Relaxed structures: Gd2O3

In Gd2O3, one Gd atom in 12 (site 1 of 3) was replaced by Sc, Lu or Ta. All runs used one cell of 30 atoms, in which the atoms and the lattice relaxed.

Lu substituting for Gd (site 1 of 3) in Gd2O3 (C2/m), 1 in 12, spin-polarized, relaxed in PBEsol:
30
Lattice="0.0005 -7.063 -0.0004 6.9669 -1.7663 0.0049 -1.5026 3.5322 8.5349" pbc="T T T"
O 0.024 -3.531 0.002
O 4.486 -7.061 0.248
O 4.481 -3.535 0.248
Gd 2.438 -7.064 1.192
Gd 2.437 -3.531 1.178
Gd 6.243 -7.069 1.592
Gd 6.224 -3.526 1.612
O 1.373 -5.318 2.453
O 1.361 -1.745 2.453
O 6.067 -5.305 2.937
O 6.098 -1.758 2.956
O 3.562 -3.527 3.197
O 3.52 -0.005 3.225
Gd 1.143 -3.531 4.171
Lu 1.134 0 4.168
Gd 4.303 -5.304 4.367
Gd 4.32 -1.759 4.368
O 1.888 -5.347 5.318
O 1.87 -1.716 5.322
O -0.606 -3.531 5.596
O -0.565 0.001 5.57
O 4.086 -3.521 6.102
O 4.113 -0.011 6.119
Gd -0.746 -1.756 6.915
Gd -0.739 1.758 6.924
Gd 3.009 -1.761 7.354
Gd 3.024 1.761 7.363
O 0.974 -1.765 8.297
O 0.987 1.766 8.301
O 5.462 1.764 8.539

Lu substituting for Gd (site 1 of 3) in Gd2O3 (C2/m), 1 in 12, spin-polarized, relaxed in HSE06:
30
Lattice="0.0005 -7.1012 -0.0005 7.0512 -1.7758 -0.0051 -1.533 3.5512 8.6" pbc="T T T"
O 0.029 -3.55 0.004
O 4.542 -7.099 0.247
O 4.536 -3.554 0.249
Gd 2.476 -7.102 1.198
Gd 2.473 -3.551 1.181
Gd 6.32 -7.107 1.594
Gd 6.307 -3.545 1.608
O 1.377 -5.348 2.46
O 1.368 -1.753 2.46
O 6.126 -5.331 2.945
O 6.154 -1.771 2.963
O 3.581 -3.547 3.229
O 3.556 -0.004 3.248
Gd 1.151 -3.55 4.202
Lu 1.145 0 4.204
Gd 4.349 -5.332 4.389
Gd 4.366 -1.769 4.39
O 1.914 -5.374 5.348
O 1.896 -1.727 5.351
O -0.611 -3.549 5.643
O -0.571 0.001 5.617
O 4.134 -3.539 6.151
O 4.16 -0.012 6.166
Gd -0.773 -1.767 6.973
Gd -0.764 1.769 6.979
Gd 3.025 -1.77 7.404
Gd 3.042 1.771 7.415
O 0.972 -1.776 8.352
O 0.985 1.776 8.356
O 5.514 1.774 8.592

Ta substituting for Gd (site 1 of 3) in Gd2O3 (C2/m), 1 in 12, spin-polarized, relaxed in PBEsol:
30
Lattice="0.0349 -7.0474 -0.016 6.9012 -1.7974 0.0078 -1.496 3.5507 8.5289" pbc="T T T"
O 0.008 -0.038 0.028
O 4.478 -3.56 0.214
O 4.469 -7.094 0.286
Gd 2.395 -7.083 1.188
Gd 2.464 -3.532 1.195
Gd 6.355 -7.078 1.426
Gd 6.044 -3.554 1.766
O 1.483 -5.264 2.52
O 1.32 -1.785 2.551
O 5.975 -5.471 2.911
O 3.883 -3.467 3.016
O 6.24 -1.684 3.004
O 3.174 -0.069 3.399
Ta 1.164 -0.013 4.098
Gd 1.029 -3.547 4.156
Gd 4.238 -5.296 4.343
Gd 4.384 -1.736 4.369
O 1.905 -5.48 5.218
O 1.646 -1.573 5.358
O -0.455 0.176 5.506
O -0.642 -3.537 5.588
O 4.043 -3.469 6.005
O 4.041 -0.061 6.121
Gd -0.594 -1.659 6.735
Gd -0.806 1.8 7.017
Gd 2.99 -1.768 7.355
Gd 2.998 1.744 7.358
O 0.944 -1.751 8.303
O 0.986 1.755 8.299
O 5.425 -1.793 8.482
